Relaxed structures: Ca3Ir4Si4

In Ca3Ir4Si4, one Ir atom in 12 was replaced by Co, Cu or Ag. All runs used one cell of 33 atoms, in which the atoms and the lattice relaxed.

Ca3Ir4Si4 (I-42m), relaxed in r2SCAN:
{"group": "I-42m", "cell": {"a": 7.424, "c": 7.417}, "sites": [["Ca", "2b", 0, 0, 0.5], ["Ca", "4c", 0, 0.5, 0], ["Ir", "8i", 0.1387, 0.1387, 0.139], ["Si", "8i", 0.1835, 0.1835, 0.8166]]}

Ca3Ir4Si4 (I-42m), relaxed in PBEsol:
{"group": "I-42m", "cell": {"a": 7.398, "c": 7.392}, "sites": [["Ca", "2b", 0, 0, 0.5], ["Ca", "4c", 0, 0.5, 0], ["Ir", "8i", 0.138, 0.138, 0.8618], ["Si", "8i", 0.184, 0.184, 0.1839]]}

Ca3Ir4Si4 (I-42m), relaxed in HSE06:
{"group": "I-42m", "cell": {"a": 7.41, "c": 7.402}, "sites": [["Ca", "2b", 0, 0, 0.5], ["Ca", "4c", 0, 0.5, 0], ["Ir", "8i", 0.1379, 0.1379, 0.8618], ["Si", "8i", 0.184, 0.184, 0.1839]]}

Ca3Ir4Si4 (I-42m), relaxed in HSE12:
{"group": "I-42m", "cell": {"a": 7.399, "c": 7.391}, "sites": [["Ca", "2b", 0, 0, 0.5], ["Ca", "4c", 0, 0.5, 0], ["Ir", "8i", 0.1376, 0.1376, 0.1379], ["Si", "8i", 0.1842, 0.1842, 0.816]]}

Co substituting for Ir in Ca3Ir4Si4 (I-42m), 1 in 12, relaxed in r2SCAN:
33
Lattice="0.022 -0.0249 7.3947 -7.3947 -0.0249 -0.022 3.671 -11.0884 3.7456" pbc="T T T"
Ir -6.394 -1.035 1.027
Si -1.368 -1.318 1.368
Si -2.338 -5.08 2.338
Si -5.057 -2.36 2.329
Ir -4.717 -4.755 2.653
Ir -2.674 -2.667 2.674
Ca -0.029 -7.385 3.702
Ca 0.002 -3.686 3.667
Ca -3.763 -7.434 3.763
Ca -3.774 -0.034 3.774
Ca -0.031 -11.038 3.857
Co 2.715 -10.133 4.702
Ir -2.653 -4.755 4.717
Ir -4.725 -2.722 4.725
Si -2.437 -9.745 5.106
Si -5.054 -5.089 5.054
Si -2.329 -2.36 5.057
Si 1.418 -8.864 5.998
Si -1.338 -6.075 6.039
Si -6.026 -1.367 6.026
Ir -1.004 -8.478 6.367
Ir 1.059 -6.448 6.358
Ir -1.027 -1.035 6.394
Ca 3.559 -11.038 7.448
Ca -3.68 -7.41 7.424
Ca -3.645 -3.711 7.392
Ca 0.053 -3.717 7.364
Ir 1.05 -8.478 8.42
Ir -0.99 -6.404 8.407
Si -1.36 -8.767 8.776
Si 1.377 -6.075 8.755
Si 2.311 -9.745 9.853
Ir -2.687 -10.089 10.104

Co substituting for Ir in Ca3Ir4Si4 (I-42m), 1 in 12, relaxed in PBEsol:
33
Lattice="0.0228 -0.0257 7.3679 -7.3679 -0.0257 -0.0228 3.6567 -11.0486 3.734" pbc="T T T"
Ir -6.376 -1.027 1.017
Si -1.37 -1.309 1.37
Si -2.324 -5.062 2.324
Si -5.043 -2.348 2.317
Ir -4.694 -4.734 2.648
Ir -2.668 -2.662 2.668
Ca -3.744 -7.406 3.744
Ca -0.025 -7.361 3.688
Ca 0.003 -3.674 3.657
Ca -0.035 -10.998 3.847
Ca -3.761 -0.036 3.761
Co 2.706 -10.099 4.685
Ir -2.648 -4.734 4.694
Ir -4.702 -2.719 4.702
Si -5.038 -5.078 5.038
Si -2.317 -2.348 5.043
Si -2.432 -9.705 5.095
Si 1.418 -8.841 5.973
Si -1.335 -6.052 6.011
Si -6 -1.369 6
Ir -0.994 -8.445 6.349
Ir 1.051 -6.435 6.34
Ir -1.017 -1.027 6.376
Ca 0.05 -3.705 7.341
Ca 3.544 -10.998 7.426
Ca -3.666 -7.387 7.393
Ca -3.635 -3.699 7.365
Ir 1.042 -8.445 8.384
Ir -0.98 -6.388 8.37
Si -1.358 -8.741 8.749
Si 1.379 -6.052 8.726
Si 2.296 -9.705 9.823
Ir -2.683 -10.058 10.074

Co substituting for Ir in Ca3Ir4Si4 (I-42m), 1 in 12, relaxed in HSE06:
33
Lattice="0.0215 -0.0252 7.379 -7.379 -0.0252 -0.0215 3.6624 -11.0634 3.7381" pbc="T T T"
Ir -6.386 -1.029 1.022
Si -1.368 -1.319 1.368
Si -2.328 -5.079 2.328
Si -5.047 -2.353 2.32
Ir -4.696 -4.74 2.653
Ir -2.674 -2.666 2.674
Ca 0.003 -3.676 3.646
Ca -0.039 -7.365 3.694
Ca -3.769 -7.421 3.769
Ca -3.775 -0.035 3.775
Ca -0.031 -11.009 3.864
Co 2.716 -10.12 4.684
Ir -2.653 -4.74 4.696
Ir -4.711 -2.725 4.711
Si -5.048 -5.082 5.048
Si -2.32 -2.353 5.047
Si -2.436 -9.72 5.1
Si 1.42 -8.851 5.98
Si -1.341 -6.057 6.024
Si -6.009 -1.363 6.009
Ir 1.052 -6.446 6.348
Ir -0.997 -8.456 6.358
Ir -1.022 -1.029 6.386
Ca 0.065 -3.709 7.335
Ca 3.537 -11.009 7.432
Ca -3.673 -7.39 7.418
Ca -3.625 -3.701 7.376
Ir 1.043 -8.456 8.398
Ir -0.977 -6.395 8.378
Si 1.377 -6.057 8.741
Si -1.362 -8.745 8.762
Si 2.3 -9.72 9.837
Ir -2.688 -10.069 10.089

Co substituting for Ir in Ca3Ir4Si4 (I-42m), 1 in 12, relaxed in HSE12:
33
Lattice="0.0212 -0.0255 7.3676 -7.3676 -0.0255 -0.0212 3.6561 -11.0463 3.7327" pbc="T T T"
Ir -6.378 -1.026 1.02
Si -1.368 -1.318 1.368
Si -2.323 -5.077 2.323
Si -5.038 -2.35 2.314
Ir -4.686 -4.732 2.65
Ir -2.671 -2.663 2.671
Ca 0.004 -3.67 3.634
Ca -0.042 -7.352 3.689
Ca -3.77 -7.411 3.77
Ca -3.774 -0.036 3.774
Ca -0.032 -10.989 3.865
Co 2.716 -10.11 4.673
Ir -2.65 -4.732 4.686
Ir -4.703 -2.724 4.703
Si -5.041 -5.076 5.041
Si -2.314 -2.35 5.038
Si -2.436 -9.704 5.095
Si 1.42 -8.84 5.968
Si -1.341 -6.047 6.014
Si -5.999 -1.359 5.999
Ir -0.994 -8.443 6.349
Ir 1.05 -6.441 6.338
Ir -1.02 -1.026 6.378
Ca 0.071 -3.703 7.318
Ca 3.523 -10.989 7.421
Ca -3.668 -7.378 7.41
Ca -3.613 -3.695 7.364
Ir 1.04 -8.443 8.383
Ir -0.972 -6.387 8.361
Si 1.375 -6.047 8.73
Si -1.362 -8.73 8.75
Si 2.294 -9.704 9.825
Ir -2.687 -10.054 10.076

Cu substituting for Ir in Ca3Ir4Si4 (I-42m), 1 in 12, relaxed in r2SCAN:
33
Lattice="0.011 -0.0135 7.4179 -7.4179 -0.0135 -0.011 3.6943 -11.121 3.7346" pbc="T T T"
Ca -3.675 -0.017 0.05
Ir -6.419 -1.016 1.04
Si -1.334 -1.49 1.334
Si -5.074 -2.353 2.336
Si -2.361 -5.114 2.361
Ir -4.725 -4.743 2.669
Ir -2.7 -2.668 2.7
Ca -0.004 -3.711 3.599
Ca -0.139 -7.371 3.719
Ca -0.05 -0.017 3.675
Ca -3.844 -7.446 3.844
Ca -3.785 -0.018 3.785
Cu 2.715 -10.166 4.714
Ir -2.669 -4.743 4.725
Ir -4.755 -2.696 4.755
Si -2.299 -9.783 5.074
Si -5.075 -5.061 5.075
Si -2.336 -2.353 5.074
Si -6.047 -1.328 6.047
Si 1.366 -8.807 6.063
Si -1.37 -6.057 6.071
Ir -1.028 -8.462 6.408
Ir 1.056 -6.441 6.373
Ir -1.04 -1.016 6.419
Ca 0.141 -3.73 7.288
Ca -3.588 -3.725 7.422
Ca -3.708 -7.385 7.557
Ir -0.995 -6.384 8.424
Ir 1.021 -8.462 8.456
Si -1.38 -8.766 8.809
Si 1.358 -6.057 8.799
Si 2.355 -9.783 9.727
Ir -2.709 -10.076 10.138

Cu substituting for Ir in Ca3Ir4Si4 (I-42m), 1 in 12, relaxed in PBEsol:
33
Lattice="0.0147 -0.0162 7.3911 -7.3911 -0.0162 -0.0147 3.6786 -11.0793 3.7272" pbc="T T T"
Ca -3.665 -0.015 0.051
Ir -6.401 -1.01 1.029
Si -1.334 -1.481 1.334
Si -2.346 -5.094 2.346
Si -5.061 -2.343 2.324
Ir -4.704 -4.724 2.664
Ir -2.695 -2.665 2.695
Ca -0.004 -3.695 3.594
Ca -0.133 -7.345 3.706
Ca -0.051 -0.015 3.665
Ca -3.824 -7.418 3.824
Ca -3.772 -0.021 3.772
Cu 2.707 -10.133 4.698
Ir -2.664 -4.724 4.704
Ir -4.731 -2.696 4.731
Si -2.296 -9.745 5.064
Si -5.059 -5.052 5.059
Si -2.324 -2.343 5.061
Si 1.371 -8.791 6.034
Si -1.364 -6.036 6.044
Si -6.02 -1.333 6.02
Ir -1.015 -8.431 6.391
Ir 1.049 -6.428 6.357
Ir -1.029 -1.01 6.401
Ca 0.137 -3.72 7.268
Ca -3.579 -3.711 7.395
Ca -3.691 -7.361 7.524
Ir 1.015 -8.431 8.421
Ir -0.983 -6.37 8.389
Si -1.377 -8.74 8.782
Si 1.362 -6.036 8.77
Si 2.341 -9.745 9.702
Ir -2.703 -10.047 10.109

Cu substituting for Ir in Ca3Ir4Si4 (I-42m), 1 in 12, relaxed in HSE06:
33
Lattice="0.0027 -0.006 7.4102 -7.4102 -0.006 -0.0027 3.6974 -11.1034 3.7154" pbc="T T T"
Ca -3.663 -0.032 0.036
Ir -6.418 -1.001 1.037
Si -1.322 -1.527 1.322
Si -5.07 -2.339 2.33
Si -2.355 -5.111 2.355
Ir -4.708 -4.719 2.673
Ir -2.705 -2.658 2.705
Ca -0.004 -3.709 3.567
Ca -0.169 -7.353 3.717
Ca -0.036 -0.032 3.663
Ca -3.781 -0.006 3.781
Ca -3.859 -7.428 3.859
Cu 2.712 -10.15 4.701
Ir -2.673 -4.719 4.708
Ir -4.748 -2.685 4.748
Si -2.258 -9.764 5.056
Si -5.074 -5.04 5.074
Si -2.33 -2.339 5.07
Si -6.038 -1.313 6.038
Si 1.351 -8.772 6.062
Si -1.383 -6.029 6.065
Ir -1.032 -8.428 6.41
Ir 1.044 -6.422 6.369
Ir -1.037 -1.001 6.418
Ca 0.165 -3.717 7.248
Ca -3.564 -3.715 7.414
Ca -3.714 -7.359 7.579
Ir 1.002 -8.428 8.445
Ir -0.991 -6.364 8.404
Si -1.389 -8.742 8.802
Si 1.348 -6.029 8.796
Si 2.357 -9.764 9.671
Ir -2.717 -10.05 10.129

Cu substituting for Ir in Ca3Ir4Si4 (I-42m), 1 in 12, relaxed in HSE12:
33
Lattice="-0.0001 -0.0037 7.4011 -7.4011 -0.0037 0.0001 3.6949 -11.0878 3.7061" pbc="T T T"
Ca -3.655 -0.036 0.036
Ir -6.412 -0.995 1.036
Si -1.317 -1.538 1.317
Si -5.064 -2.332 2.326
Si -2.351 -5.107 2.351
Ir -4.698 -4.707 2.671
Ir -2.704 -2.65 2.704
Ca -0.004 -3.706 3.55
Ca -0.179 -7.339 3.713
Ca -0.036 -0.036 3.655
Ca -3.862 -7.417 3.862
Cu 2.71 -10.136 4.691
Ir -2.671 -4.707 4.698
Ir -4.743 -2.679 4.743
Si -2.244 -9.749 5.046
Si -5.069 -5.029 5.069
Si -2.326 -2.332 5.064
Si -6.029 -1.306 6.029
Si 1.346 -8.755 6.055
Si -1.386 -6.015 6.058
Ir -1.032 -8.41 6.405
Ir 1.04 -6.412 6.361
Ir -1.036 -0.995 6.412
Ca 0.174 -3.71 7.227
Ca -3.55 -3.71 7.405
Ca -0.085 -11.09 7.486
Ca -3.713 -7.343 7.58
Ir 0.996 -8.41 8.433
Ir -0.989 -6.351 8.39
Si -1.392 -8.725 8.793
Si 1.343 -6.015 8.787
Si 2.355 -9.749 9.645
Ir -2.717 -10.033 10.118

Ag substituting for Ir in Ca3Ir4Si4 (I-42m), 1 in 12, relaxed in r2SCAN:
33
Lattice="-0.0207 0.0191 7.4485 -7.4485 0.0191 0.0207 3.7424 -11.1782 3.6853" pbc="T T T"
Ir -6.415 -1.002 1.048
Si -1.317 -1.546 1.317
Si -2.376 -5.12 2.376
Si -5.085 -2.345 2.354
Ir -4.75 -4.728 2.704
Ir -2.7 -2.688 2.7
Ca -0.006 -3.739 3.631
Ca -0.15 -7.389 3.731
Ca -7.327 -0.052 3.707
Ca -3.818 -7.437 3.818
Ag 2.655 -10.153 4.772
Ir -2.704 -4.728 4.75
Ir -4.773 -2.637 4.773
Si -2.179 -9.824 5.026
Si -5.102 -5.029 5.102
Si -2.354 -2.345 5.085
Si 1.3 -8.697 6.128
Si -1.409 -6.039 6.102
Si -6.094 -1.318 6.094
Ir -1.07 -8.44 6.435
Ir 1.017 -6.371 6.41
Ir -1.048 -1.002 6.415
Ca 0.091 -3.72 7.337
Ca -3.707 -0.052 7.327
Ca 0.056 -11.157 7.372
Ca -3.652 -3.72 7.455
Ca -3.752 -7.37 7.598
Ir 0.993 -8.44 8.497
Ir -1.044 -6.372 8.471
Si -1.39 -8.79 8.817
Si 1.326 -6.039 8.837
Si 2.401 -9.824 9.607
Ir -2.719 -10.084 10.147

Ag substituting for Ir in Ca3Ir4Si4 (I-42m), 1 in 12, relaxed in PBEsol:
33
Lattice="-0.0182 0.0162 7.4211 -7.4211 0.0162 0.0182 3.7256 -11.1348 3.6772" pbc="T T T"
Ir -6.396 -0.996 1.038
Si -1.317 -1.536 1.317
Si -5.071 -2.335 2.342
Si -2.362 -5.102 2.362
Ir -4.729 -4.708 2.699
Ir -2.696 -2.684 2.696
Ca -0.007 -3.723 3.625
Ca -0.149 -7.364 3.718
Ca -7.298 -0.055 3.694
Ca -3.805 -7.408 3.805
Ir -2.699 -4.708 4.729
Ir -4.748 -2.636 4.748
Ag 2.652 -10.121 4.751
Si -2.178 -9.785 5.017
Si -5.088 -5.017 5.088
Si -2.342 -2.335 5.071
Si 1.306 -8.68 6.096
Si -1.406 -6.017 6.076
Si -6.067 -1.321 6.067
Ir -1.059 -8.406 6.418
Ir 1.009 -6.356 6.394
Ir -1.038 -0.996 6.396
Ca 0.057 -11.116 7.346
Ca 0.086 -3.709 7.317
Ca -3.694 -0.055 7.298
Ca -3.643 -3.707 7.428
Ca -3.736 -7.348 7.57
Ir -1.033 -6.358 8.436
Ir 0.985 -8.406 8.462
Si -1.388 -8.764 8.79
Si 1.327 -6.017 8.809
Si 2.386 -9.785 9.581
Ir -2.716 -10.054 10.119

Ag substituting for Ir in Ca3Ir4Si4 (I-42m), 1 in 12, relaxed in HSE06:
33
Lattice="-0.0282 0.025 7.4366 -7.4366 0.025 0.0282 3.7417 -11.1596 3.6667" pbc="T T T"
Ir -6.411 -0.986 1.043
Si -1.307 -1.57 1.307
Si -5.08 -2.332 2.346
Si -2.368 -5.113 2.368
Ir -4.732 -4.704 2.707
Ir -2.702 -2.678 2.702
Ca -0.007 -3.737 3.603
Ca -0.171 -7.368 3.728
Ca -7.295 -0.058 3.703
Ca -3.822 -7.419 3.822
Ir -2.707 -4.704 4.732
Ag 2.649 -10.138 4.76
Ir -4.762 -2.629 4.762
Si -2.147 -9.804 5.011
Si -5.099 -5.015 5.099
Si -2.346 -2.332 5.08
Si 1.289 -8.669 6.12
Si -1.421 -6.014 6.092
Si -6.083 -1.312 6.083
Ir -1.073 -8.411 6.434
Ir 1.003 -6.359 6.405
Ir -1.043 -0.986 6.411
Ca 0.064 -11.129 7.344
Ca 0.106 -3.71 7.302
Ca -3.703 -0.058 7.295
Ca -3.632 -3.712 7.443
Ca -3.756 -7.343 7.607
Ir -1.04 -6.356 8.448
Ir 0.974 -8.411 8.481
Si -1.402 -8.767 8.81
Si 1.317 -6.014 8.829
Si 2.398 -9.804 9.555
Ir -2.73 -10.063 10.138

Ag substituting for Ir in Ca3Ir4Si4 (I-42m), 1 in 12, relaxed in HSE12:
33
Lattice="-0.0314 0.0283 7.4266 -7.4266 0.0283 0.0314 3.74 -11.1435 3.6553" pbc="T T T"
Ir -6.405 -0.978 1.041
Si -1.301 -1.58 1.301
Si -5.073 -2.324 2.341
Si -2.364 -5.107 2.364
Ir -4.721 -4.69 2.705
Ir -2.7 -2.669 2.7
Ca -0.006 -3.735 3.586
Ca -0.179 -7.352 3.723
Ca -7.282 -0.057 3.697
Ca -3.823 -7.406 3.823
Ag 2.645 -10.125 4.75
Ir -2.705 -4.69 4.721
Ir -4.757 -2.621 4.757
Si -2.132 -9.787 5
Si -5.094 -5.004 5.094
Si -2.341 -2.324 5.073
Si 1.285 -8.652 6.111
Si -1.423 -5.998 6.082
Si -6.073 -1.305 6.073
Ir -1.072 -8.393 6.428
Ir 0.998 -6.349 6.397
Ir -1.041 -0.978 6.405
Ca 0.065 -11.108 7.33
Ca 0.117 -3.703 7.278
Ca -3.697 -0.057 7.282
Ca -3.617 -3.707 7.433
Ca -3.754 -7.324 7.606
Ir -1.037 -6.341 8.432
Ir 0.968 -8.393 8.467
Si -1.405 -8.747 8.8
Si 1.313 -5.998 8.818
Si 2.396 -9.787 9.527
Ir -2.73 -10.045 10.126
